Crystal record: LaRh2NiGa4 (R-3m)

The starting structure is a calculated one from the Alexandria database (agm004800491).

We optimised the atoms and lattice with plane-wave r2SCAN in our DFT code, keeping the symmetry. We then ran the hybrid HSE06 (our DFT code) on the result. For comparison we relaxed it with PBEsol (our DFT code) and the machine-learned potential PET-OMat-S.

Computing times, on virtual CPUs of a shared Intel Xeon server
Method | k-points | One run
r2SCAN (our DFT code) | 10×10×10 | 83 s on 2 CPUs
r2SCAN (VASP) | 10×10×10 | not given
PBEsol (our DFT code) | 10×10×10 | 1.8 min on 1 CPU
r2SCAN+rVV10 (our DFT code) | 10×10×10 | 2.2 min on 1 CPU
HSE06 (our DFT code) | 10×10×10 | 95 s on 16 CPUs
PET-OMat-S | n/a | under 1 s on 1 CPU
One run is the wall time to compute the 8-atom cell from scratch, at fixed geometry with those k-points, plus any analysis of its bands, orbitals and charges, which differs between methods.

The properties listed below are for a state with no moment on Ni. HSE06 tends to make a metal's bands too wide and its moments too large, so a GGA is often nearer to measurement. The density of states is a broadened average over interpolated bands, and can be 20% or more from the value at the Fermi level itself.

The crystal is trigonal (R-3m). Its primitive cell in POSCAR format:
LaRh2NiGa4
1.0
-4.1978 0 0
2.0989 -3.6354 0
-2.0989 1.2118 8.887
Ni Ga Rh La
1 4 2 1
Direct
0.5 0.5 0.5
0.8675 0.1325 0.3975
0.1325 0.8675 0.6025
0.5932 0.4068 0.2205
0.4068 0.5932 0.7795
0.7729 0.2271 0.6813
0.2271 0.7729 0.3187
0 0 0

Property | Method and value
Formation energy (eV/atom) | r2SCAN gives −0.674, PBEsol gives −0.642, PET-OMat-S gives −0.621
Volume per atom (Å³) | r2SCAN gives 16.95, PBEsol gives 16.58, PET-OMat-S gives 17.29
Bulk modulus (GPa) | PBEsol gives 120, PET-OMat-S gives 106
Density of states at E_F (states/eV per atom) | r2SCAN gives 0.44, HSE06 gives 0.34, PBEsol gives 0.47
Shear modulus (GPa) | PBEsol gives 47, PET-OMat-S gives 42
Debye temperature from elasticity (K) | PBEsol gives 307, PET-OMat-S gives 293
Highest phonon at Γ (cm⁻¹) | PBEsol gives 221, PET-OMat-S gives 210

It has no band gap in r2SCAN. It has none in HSE06 either.

At 0 K, PBEsol finds no imaginary vibration at the zone centre.